Relaxed structures: GaAl2B2N5

In GaAl2B2N5, a fraction x of the N atoms was replaced by P. Every composition used one cell of 10 atoms with 5 of these sites, and the atoms and the lattice relaxed.

GaAl2B2N5 (Imm2), relaxed in r2SCAN (VASP):
{"group": "Imm2", "cell": {"a": 2.875, "b": 14.269, "c": 4.209}, "sites": [["Al", "4d", 0, 0.3011, 0.9987], ["B", "4d", 0, 0.0966, 0.0078], ["Ga", "2b", 0, 0.5, 0.9995], ["N", "2a", 0, 0, 0.1954], ["N", "4d", 0, 0.187, 0.225], ["N", "4d", 0, 0.3973, 0.296]]}

GaAl2B2N5 (Imm2), relaxed in PBEsol (VASP):
{"group": "Imm2", "cell": {"a": 2.867, "b": 14.267, "c": 4.212}, "sites": [["Al", "4d", 0, 0.3011, 0.9998], ["B", "4d", 0, 0.0962, 0.0069], ["Ga", "2b", 0, 0.5, 0.9989], ["N", "2a", 0, 0, 0.195], ["N", "4d", 0, 0.1862, 0.2234], ["N", "4d", 0, 0.3978, 0.2979]]}

GaAl2B2P2N3 (Cm), unstable to distortion according to a learned potential, relaxed in PBEsol (VASP):
{"group": "Cm", "cell": {"a": 16.316, "b": 3.108, "c": 4.621, "beta": 104.37}, "sites": [["Al", "2a", 0.2017, 0.5, 0.7873], ["Al", "2a", 0.3071, 0, 0.259], ["B", "2a", 0.0774, 0, 0.0605], ["B", "2a", 0.4068, 0.5, 0.9516], ["Ga", "2a", 0.0122, 0.5, 0.4732], ["N", "2a", 0.0934, 0.5, 0.8841], ["N", "2a", 0.3184, 0.5, 0.0474], ["N", "2a", 0.4985, 0.5, 0.1917], ["P", "2a", 0.1813, 0, 0.3954], ["P", "2a", 0.4033, 0, 0.6998]]}

GaAl2B2P3N2 (Imm2), unstable to distortion according to a learned potential, relaxed in PBEsol (VASP):
{"group": "Imm2", "cell": {"a": 3.149, "b": 17.108, "c": 4.772}, "sites": [["Al", "4d", 0, 0.3167, 0.9447], ["B", "4d", 0, 0.094, 0.0395], ["Ga", "2b", 0, 0.5, 0.9544], ["N", "4d", 0, 0.4066, 0.7156], ["P", "2a", 0, 0, 0.8054], ["P", "4d", 0, 0.1857, 0.7953]]}

GaAl2B2P4N (Imm2), relaxed in PBEsol (VASP):
{"group": "Imm2", "cell": {"a": 3.425, "b": 17.27, "c": 4.936}, "sites": [["Al", "4d", 0, 0.2986, 0.0237], ["B", "4d", 0, 0.0754, 0.0188], ["Ga", "2b", 0, 0.5, 0.934], ["N", "2a", 0, 0, 0.193], ["P", "4d", 0, 0.1763, 0.2256], ["P", "4d", 0, 0.409, 0.2934]]}

GaAl2B2P5 (Imm2), relaxed in r2SCAN (VASP):
{"group": "Imm2", "cell": {"a": 3.556, "b": 17.891, "c": 5.2}, "sites": [["Al", "4d", 0, 0.3008, 0.0021], ["B", "4d", 0, 0.0933, 0.0034], ["Ga", "2b", 0, 0.5, 0.9991], ["P", "2a", 0, 0, 0.2124], ["P", "4d", 0, 0.1852, 0.2199], ["P", "4d", 0, 0.4008, 0.2938]]}

GaAl2B2P5 (Imm2), relaxed in PBEsol (VASP):
{"group": "Imm2", "cell": {"a": 3.537, "b": 17.858, "c": 5.192}, "sites": [["Al", "4d", 0, 0.3006, 0.0033], ["B", "4d", 0, 0.0928, 0.0024], ["Ga", "2b", 0, 0.5, 0.9991], ["P", "2a", 0, 0, 0.2115], ["P", "4d", 0, 0.1843, 0.2184], ["P", "4d", 0, 0.401, 0.2956]]}
